Relaxed structures: GdPdCd

The amount of Y in GdPdCd was varied, by putting it in place of one Gd atom in cells of 27 and 18 atoms. In each cell the atoms and the lattice relaxed.

GdPdCd (P-62m), spin-polarized, relaxed in PBEsol (doubtful: the k-mesh, or the interpolation on it, may be too coarse):
{"group": "P-62m", "cell": {"a": 7.559, "c": 3.867}, "sites": [["Cd", "3f", 0, 0.257, 0], ["Gd", "3g", 0, 0.5954, 0.5], ["Pd", "1b", 0, 0, 0.5], ["Pd", "2c", "1/3", "2/3", 0]]}

GdPdCd (P-62m), spin-polarized, relaxed in r2SCAN:
{"group": "P-62m", "cell": {"a": 7.592, "c": 3.962}, "sites": [["Cd", "3g", 0, 0.2546, 0.5], ["Gd", "3f", 0, 0.5937, 0], ["Pd", "1a", 0, 0, 0], ["Pd", "2d", "1/3", "2/3", 0.5]]}

GdPdCd (P-62m), spin-polarized, relaxed in HSE06:
{"group": "P-62m", "cell": {"a": 7.641, "c": 3.974}, "sites": [["Cd", "3g", 0, 0.2543, 0.5], ["Gd", "3f", 0, 0.5935, 0], ["Pd", "1a", 0, 0, 0], ["Pd", "2d", "1/3", "2/3", 0.5]]}

Y substituting for Gd in GdPdCd (P-62m), 11.1% Y, spin-polarized, relaxed in PBEsol:
27
Lattice="-3.7673 -6.5226 3.8917 7.5324 0.0013 3.8917 -3.7646 6.5205 3.8909" pbc="T T T"
Pd -0.005 0.009 0.009
Cd -0.96 -1.675 1.943
Cd 1.93 -0.006 1.943
Cd -0.968 1.677 1.959
Gd -2.245 -3.885 3.892
Gd 1.524 -2.639 3.884
Gd -3.05 -0.003 3.892
Pd 0.002 -0.004 3.891
Gd 4.487 0.002 3.892
Gd 1.527 2.64 3.892
Y -2.243 3.885 3.894
Cd 2.8 -4.849 5.838
Pd -0.002 -4.35 5.834
Pd -3.766 -2.175 5.846
Pd 3.768 -2.173 5.834
Cd -0.963 -1.672 5.836
Cd -5.611 -0.009 5.843
Cd 1.929 -0.002 5.836
Cd -0.968 1.676 5.826
Pd -3.77 2.168 5.828
Pd 3.766 2.174 5.846
Pd 0.007 4.349 5.828
Cd 2.814 4.855 5.843
Gd 1.524 -2.64 7.788
Gd -3.047 -0.005 7.781
Pd -0.003 0.006 7.778
Gd 1.528 2.637 7.781

Y substituting for Gd in GdPdCd (P-62m), 11.1% Y, spin-polarized, relaxed in r2SCAN:
27
Lattice="-3.7926 -6.5658 3.9657 7.5824 0.0016 3.9657 -3.7902 6.5649 3.9664" pbc="T T T"
Pd -0.001 0.002 0.011
Cd -0.96 -1.676 1.982
Cd 1.932 -0.007 1.982
Cd -0.969 1.679 1.995
Gd -2.252 -3.901 3.968
Gd 1.542 -2.671 3.958
Gd -3.083 0 3.966
Pd 0.001 -0.002 3.965
Gd 4.504 0 3.968
Gd 1.542 2.67 3.966
Y -2.253 3.903 3.966
Pd -0.001 -4.379 5.948
Pd 3.793 -2.188 5.948
Cd -0.962 -1.671 5.948
Cd 1.928 -0.002 5.948
Cd -0.97 1.68 5.935
Pd -3.796 2.185 5.935
Pd 0.006 4.38 5.935
Cd 2.826 -4.894 5.953
Pd -3.79 -2.188 5.96
Cd -5.661 -0.008 5.954
Pd 3.79 2.189 5.96
Cd 2.837 4.898 5.954
Gd 1.541 -2.669 7.939
Gd -3.082 -0.002 7.929
Pd -0.005 0.009 7.927
Gd 1.543 2.669 7.929

Y substituting for Gd in GdPdCd (P-62m), 16.7% Y, spin-polarized, relaxed in PBEsol:
{"group": "Amm2", "cell": {"a": 7.798, "b": 13.025, "c": 7.52}, "sites": [["Cd", "4c", 0.2521, 0, 0.7426], ["Cd", "8f", 0.2497, 0.1274, 0.1288], ["Gd", "2a", 0, 0, 0.4053], ["Gd", "4d", 0, 0.2021, 0.7979], ["Gd", "4e", 0.5, 0.2026, 0.798], ["Pd", "2a", 0, 0, 0.9968], ["Pd", "2b", 0.5, 0, 0.0009], ["Pd", "8f", 0.2508, 0.1671, 0.5002], ["Y", "2b", 0.5, 0, 0.4041]]}

Y substituting for Gd in GdPdCd (P-62m), 16.7% Y, spin-polarized, relaxed in r2SCAN:
{"group": "Amm2", "cell": {"a": 7.908, "b": 13.146, "c": 7.588}, "sites": [["Cd", "4c", 0.2519, 0, 0.7441], ["Cd", "8f", 0.2499, 0.127, 0.128], ["Gd", "2a", 0, 0, 0.4065], ["Gd", "4d", 0, 0.2027, 0.7972], ["Gd", "4e", 0.5, 0.2032, 0.7972], ["Pd", "2a", 0, 0, 0.9975], ["Pd", "2b", 0.5, 0, 0.0017], ["Pd", "8f", 0.2509, 0.1668, 0.5001], ["Y", "2b", 0.5, 0, 0.405]]}

Y substituting for Gd in GdPdCd (P-62m), 16.7% Y, spin-polarized, relaxed in HSE06:
{"group": "Amm2", "cell": {"a": 7.921, "b": 13.23, "c": 7.639}, "sites": [["Cd", "4c", 0.2522, 0, 0.7442], ["Cd", "8f", 0.2498, 0.127, 0.1279], ["Gd", "2a", 0, 0, 0.4063], ["Gd", "4d", 0, 0.2026, 0.7973], ["Gd", "4e", 0.5, 0.2032, 0.7974], ["Pd", "2a", 0, 0, 0.9974], ["Pd", "2b", 0.5, 0, 0.0024], ["Pd", "8f", 0.2514, 0.1666, 0.4999], ["Y", "2b", 0.5, 0, 0.4047]]}
